Relaxed structures: RuRh4Pt7

The amount of Cu in RuRh4Pt7 was varied, by putting it in place of one Pt atom (site 1 of 4) in cells of 48 and 12 atoms. In each cell the atoms and the lattice relaxed.

RuRh4Pt7 (P-3m1), relaxed in PBEsol (our DFT code):
{"group": "P-3m1", "cell": {"a": 2.731, "c": 26.72}, "sites": [["Pt", "1b", 0, 0, 0.5], ["Pt", "2c", 0, 0, 0.2479], ["Pt", "2d", "1/3", "2/3", 0.6653], ["Pt", "2d", "1/3", "2/3", 0.9184], ["Rh", "2d", "1/3", "2/3", 0.165], ["Rh", "2d", "1/3", "2/3", 0.4175], ["Ru", "1a", 0, 0, 0]]}

RuRh4Pt7 (P-3m1), relaxed in LDA (GPAW):
{"group": "P-3m1", "cell": {"a": 2.713, "c": 26.545}, "sites": [["Pt", "1b", 0, 0, 0.5], ["Pt", "2c", 0, 0, 0.248], ["Pt", "2d", "1/3", "2/3", 0.6655], ["Pt", "2d", "1/3", "2/3", 0.9185], ["Rh", "2d", "1/3", "2/3", 0.1651], ["Rh", "2d", "1/3", "2/3", 0.4173], ["Ru", "1a", 0, 0, 0]]}

RuRh4Pt7 (P-3m1), relaxed in HSEsol+SOC (our DFT code):
{"group": "P-3m1", "cell": {"a": 2.718, "c": 26.47}, "sites": [["Pt", "1b", 0, 0, 0.5], ["Pt", "2c", 0, 0, 0.248], ["Pt", "2d", "1/3", "2/3", 0.6651], ["Pt", "2d", "1/3", "2/3", 0.9186], ["Rh", "2d", "1/3", "2/3", 0.1649], ["Rh", "2d", "1/3", "2/3", 0.4179], ["Ru", "1a", 0, 0, 0]]}

RuRh4Pt7 (P-3m1), relaxed in HSE06 (our DFT code):
{"group": "P-3m1", "cell": {"a": 2.737, "c": 26.693}, "sites": [["Pt", "1b", 0, 0, 0.5], ["Pt", "2c", 0, 0, 0.2479], ["Pt", "2d", "1/3", "2/3", 0.6649], ["Pt", "2d", "1/3", "2/3", 0.9188], ["Rh", "2d", "1/3", "2/3", 0.1646], ["Rh", "2d", "1/3", "2/3", 0.4181], ["Ru", "1a", 0, 0, 0]]}

Cu substituting for Pt (site 1 of 4) in RuRh4Pt7 (P-3m1), 3.57% Cu, relaxed in r2SCAN (our DFT code):
{"group": "P-3m1", "cell": {"a": 5.48, "c": 26.881}, "sites": [["Cu", "1b", 0, 0, 0.5], ["Pt", "2c", 0, 0, 0.2485], ["Pt", "2d", "1/3", "2/3", 0.0813], ["Pt", "2d", "1/3", "2/3", 0.3347], ["Pt", "3f", 0, 0.5, 0.5], ["Pt", "6i", 0.0001, 0.5, 0.2482], ["Pt", "6i", 0.1665, 0.3331, 0.6643], ["Pt", "6i", 0.1667, 0.3334, 0.9185], ["Rh", "2d", "1/3", "2/3", 0.5815], ["Rh", "2d", "1/3", "2/3", 0.8347], ["Rh", "6i", 0.1654, 0.3308, 0.4189], ["Rh", "6i", 0.1666, 0.3332, 0.1649], ["Ru", "1a", 0, 0, 0], ["Ru", "3e", 0, 0.5, 0]]}

Cu substituting for Pt (site 1 of 4) in RuRh4Pt7 (P-3m1), 3.57% Cu, relaxed in PBEsol (our DFT code):
{"group": "P-3m1", "cell": {"a": 5.452, "c": 26.703}, "sites": [["Cu", "1b", 0, 0, 0.5], ["Pt", "2c", 0, 0, 0.2486], ["Pt", "2d", "1/3", "2/3", 0.0816], ["Pt", "2d", "1/3", "2/3", 0.3349], ["Pt", "3f", 0, 0.5, 0.5], ["Pt", "6i", 0.0001, 0.5001, 0.2484], ["Pt", "6i", 0.1665, 0.3331, 0.6644], ["Pt", "6i", 0.1667, 0.3334, 0.9183], ["Rh", "2d", "1/3", "2/3", 0.5816], ["Rh", "2d", "1/3", "2/3", 0.8344], ["Rh", "6i", 0.1656, 0.3311, 0.4187], ["Rh", "6i", 0.1666, 0.3333, 0.1652], ["Ru", "1a", 0, 0, 0], ["Ru", "3e", 0, 0.5, 0]]}

Cu substituting for Pt (site 1 of 4) in RuRh4Pt7 (P-3m1), 3.57% Cu, relaxed in HSE06 (our DFT code):
{"group": "P-3m1", "cell": {"a": 5.446, "c": 26.871}, "sites": [["Cu", "1b", 0, 0, 0.5], ["Pt", "2c", 0, 0, 0.2484], ["Pt", "2d", "1/3", "2/3", 0.0805], ["Pt", "2d", "1/3", "2/3", 0.3343], ["Pt", "3f", 0, 0.5, 0.5], ["Pt", "6i", 0, 0.5, 0.2478], ["Pt", "6i", 0.1665, 0.333, 0.6642], ["Pt", "6i", 0.1667, 0.3334, 0.9191], ["Rh", "2d", "1/3", "2/3", 0.5815], ["Rh", "2d", "1/3", "2/3", 0.8355], ["Rh", "6i", 0.1654, 0.3308, 0.419], ["Rh", "6i", 0.1666, 0.3332, 0.1641], ["Ru", "1a", 0, 0, 0], ["Ru", "3e", 0, 0.5, 0]]}

Cu substituting for Pt (site 1 of 4) in RuRh4Pt7 (P-3m1), 14.3% Cu, relaxed in r2SCAN (our DFT code):
12
Lattice="2.7329 0 0 -1.3665 2.3668 0 0 0 26.6521" pbc="T T T"
Ru 0 0 0
Pt 1.366 0.789 2.195
Rh 0 1.578 4.445
Pt 0 0 6.685
Pt 1.366 0.789 9.036
Rh 0 1.578 11.272
Cu 0 0 13.326
Rh 1.366 0.789 15.38
Pt 0 1.578 17.616
Pt 0 0 19.967
Rh 1.366 0.789 22.207
Pt 0 1.578 24.457

Cu substituting for Pt (site 1 of 4) in RuRh4Pt7 (P-3m1), 14.3% Cu, relaxed in PBEsol (our DFT code):
12
Lattice="2.7192 0 0 -1.3596 2.3549 0 0 0 26.4912" pbc="T T T"
Ru 0 0 0
Pt 1.36 0.785 2.186
Rh 0 1.57 4.424
Pt 0 0 6.648
Pt 1.36 0.785 8.976
Rh 0 1.57 11.194
Cu 0 0 13.246
Rh 1.36 0.785 15.297
Pt 0 1.57 17.515
Pt 0 0 19.843
Rh 1.36 0.785 22.067
Pt 0 1.57 24.305

Cu substituting for Pt (site 1 of 4) in RuRh4Pt7 (P-3m1), 14.3% Cu, relaxed in LDA (GPAW):
12
Lattice="2.7013 0 0 -1.3506 2.3394 0 0 0 26.3064" pbc="T T T"
Ru 0 0 0
Pt 1.351 0.78 2.17
Rh 0 1.56 4.396
Pt 0 0 6.605
Pt 1.351 0.78 8.914
Rh 0 1.56 11.119
Cu 0 0 13.153
Rh 1.351 0.78 15.187
Pt 0 1.56 17.393
Pt 0 0 19.702
Rh 1.351 0.78 21.911
Pt 0 1.56 24.137

Cu substituting for Pt (site 1 of 4) in RuRh4Pt7 (P-3m1), 14.3% Cu, relaxed in r2SCAN+rVV10 (VASP):
12
Lattice="2.7293 0 0 -1.3646 2.3636 0 0 0 26.6027" pbc="T T T"
Ru 0 0 0
Pt 1.365 0.788 2.192
Rh 0 1.576 4.439
Pt 0 0 6.675
Pt 1.365 0.788 9.018
Rh 0 1.576 11.25
Cu 0 0 13.301
Rh 1.365 0.788 15.352
Pt 0 1.576 17.585
Pt 0 0 19.928
Rh 1.365 0.788 22.164
Pt 0 1.576 24.411

Cu substituting for Pt (site 1 of 4) in RuRh4Pt7 (P-3m1), 14.3% Cu, relaxed in HSEsol+SOC (our DFT code):
12
Lattice="2.7031 0 0 -1.3516 2.341 0 0 0 26.3481" pbc="T T T"
Ru 0 0 0
Pt 1.352 0.78 2.162
Rh 0 1.561 4.38
Pt 0 0 6.589
Pt 1.352 0.78 8.903
Rh 0 1.561 11.117
Cu 0 0 13.174
Rh 1.352 0.78 15.231
Pt 0 1.561 17.445
Pt 0 0 19.759
Rh 1.352 0.78 21.968
Pt 0 1.561 24.186

Cu substituting for Pt (site 1 of 4) in RuRh4Pt7 (P-3m1), 14.3% Cu, relaxed in HSE06 (our DFT code):
12
Lattice="2.7186 0 0 -1.3593 2.3544 0 0 0 26.6621" pbc="T T T"
Ru 0 0 0
Pt 1.359 0.785 2.176
Rh 0 1.57 4.41
Pt 0 0 6.65
Pt 1.359 0.785 9
Rh 0 1.57 11.248
Cu 0 0 13.331
Rh 1.359 0.785 15.414
Pt 0 1.57 17.662
Pt 0 0 20.012
Rh 1.359 0.785 22.252
Pt 0 1.57 24.486
